Crystal record: Sn2Bi2SeTe4 (Cm)

Sn2Bi2SeTe4 was derived from Ge2Sb2SeTe4 (Cm; itself made from Ge2Sb2Te5 by substitution) by replacing Ge by Sn, then replacing Sb by Bi.

The geometry is from PBEsol (Quantum ESPRESSO, 80 Ry cutoff) under symmetry constraints. Values from the machine-learned potential PET-MAD-S 1.6 and PBE (VASP) follow a separate relaxation.

Computing times, on virtual CPUs of a shared server
Method | k-points | One run
PBEsol (Quantum ESPRESSO) | 5×5×4 | 5.6 min on 16 CPUs
PBE (VASP) | 5×5×4 | not given
mBJ (VASP) | 5×5×4 | not given
PET-MAD-S 1.6 | n/a | under 1 s on 1 CPU
One run is the wall time to compute the 9-atom cell from scratch, at fixed geometry with those k-points, plus any analysis of its bands, orbitals and charges, which differs between methods.

Monoclinic, Cm (No. 8), with a = 13.763 Å, b = 6.189 Å, c = 9.722 Å, β = 134.5°
Sn 2a (0.4932, 0, 0.979), 2a (0.0996, 0, 0.817)
Se 2a (0.5895, 0, 0.787)
Bi 2a (0.6941, 0, 0.592), 2a (0.3188, 0, 0.415)
Te 2a (0.8033, 0, 0.406), 2a (0.4034, 0, 0.197), 2a (0.0016, 0, 0.013), 2a (0.1964, 0, 0.595)

Bi has 1 Se at 2.84 to 3.08 and 5 Te at 3.04 to 3.23 Å.

Method | Formation energy (eV/atom) | Volume per atom (Å³)
PBEsol | −0.222 | 32.81
PET-MAD-S 1.6 | −0.270 | 34.57
PBE | −0.235 | 35.37

It has no band gap in PBEsol.

At 0 K, PET-MAD-S 1.6 finds it unstable, with imaginary vibration at the zone centre (down to 70i cm⁻¹).